Relaxed structures: GaAlN2

In GaAlN2, one Ga atom in 8 was replaced by B, Fe or Ge. All runs used one cell of 32 atoms, in which the atoms and the lattice relaxed.

B substituting for Ga in GaAlN2 (Pmc21), 1 in 8, relaxed in PBE (VASP):
32
Lattice="0 5.4189 5.0797 0 -5.4129 5.0733 6.27 -0.003 -5.0765" pbc="T T T"
Al 6.212 -1.853 -2.545
Ga 4.702 0.92 -2.531
N 4.702 -0.919 -1.907
N 6.267 1.876 -1.841
Al 6.231 -3.631 -0.061
Ga 1.565 -0.924 -0.011
Ga 4.702 -0.878 0.063
Al 3.157 1.805 0.069
Al 6.248 1.805 0.069
N 4.702 -4.471 0.606
N 3.132 -1.873 0.632
N 1.548 0.946 0.556
N 6.243 3.591 0.642
N 4.702 0.943 0.846
Al 3.147 -1.762 2.525
Al 6.258 -1.762 2.525
Ga 1.592 0.909 2.532
B 4.702 0.909 2.511
Al 3.193 3.566 2.535
N 4.702 -0.685 3.007
N 1.533 -0.974 3.101
N 3.356 1.709 3.086
N 6.049 1.709 3.086
N 1.602 4.442 3.105
N 3.138 -3.537 3.232
Ga 4.702 -0.858 5.004
Al 3.174 1.788 5.019
Ga 1.57 -0.921 5.066
N 1.587 0.949 5.633
N 0.003 -1.87 5.709
N 3.162 -1.822 5.715
Ga 1.543 0.912 7.609

Fe substituting for Ga in GaAlN2 (Pmc21), 1 in 8, spin-polarized, relaxed in PBE (VASP):
32
Lattice="0 5.4897 5.1404 0 -5.4928 5.1437 6.3481 0.0015 -5.1421" pbc="T T T"
Al 6.346 -1.834 -2.575
Ga 4.761 0.929 -2.571
N 4.761 -0.954 -1.987
Al 6.346 -3.657 -0.001
Ga 1.589 -0.926 -0.008
Ga 4.761 -0.927 -0.002
Al 3.171 1.838 -0.003
N 4.761 -4.537 0.588
N 1.586 0.955 0.581
N 4.761 0.958 0.577
N 3.175 -1.875 0.661
N 6.347 -1.875 0.661
Al 3.172 -1.836 2.568
Ga 1.588 0.921 2.561
Fe 4.761 0.924 2.566
Al 3.177 3.656 2.565
N 3.17 -3.619 3.231
N 1.586 -0.955 3.153
N 4.761 -0.97 3.159
N 0.004 1.872 3.23
N 3.166 1.879 3.233
N 1.588 4.536 3.151
Ga 1.585 -0.927 5.134
Ga 4.761 -0.927 5.139
Al 0.003 1.836 5.139
Al 3.176 1.833 5.14
N 1.588 0.953 5.723
N 3.171 -1.873 5.802
N 0.003 3.618 5.8
Al 0.002 -1.838 7.71
Ga 1.586 0.919 7.703
N 0.008 1.877 8.375

Ge substituting for Ga in GaAlN2 (Pmc21), 1 in 8, relaxed in PBE (VASP):
32
Lattice="0 5.5009 5.1754 0 -5.499 5.1733 6.3723 -0.001 -5.1743" pbc="T T T"
Ga 4.779 0.933 -2.589
N 4.779 -0.959 -2.004
Al 6.371 -3.665 0.013
Ga 1.597 -0.93 -0.011
Ga 4.779 -0.942 -0.015
Al 3.174 1.852 -0.011
N 4.779 -4.545 0.588
N 1.594 0.958 0.58
N 4.779 0.965 0.615
N 3.19 -1.879 0.665
N 6.369 -1.879 0.665
Al 0 -1.828 2.579
Al 3.175 -1.843 2.574
Ga 1.58 0.92 2.572
Ge 4.779 0.932 2.58
Al 3.186 3.672 2.58
N 1.592 -0.965 3.172
N 4.779 -0.925 3.165
N 3.214 1.861 3.25
N 6.344 1.861 3.25
N 1.594 4.535 3.173
N 3.186 -3.616 3.256
N 0 1.884 3.257
Ga 1.589 -0.929 5.164
Ga 4.779 -0.932 5.188
Al 3.187 1.836 5.188
Al 0.012 1.853 5.163
N 3.182 -1.874 5.846
N 1.592 0.959 5.755
N 0.004 3.626 5.847
Al 0.011 -1.842 7.748
Ga 1.606 0.921 7.747
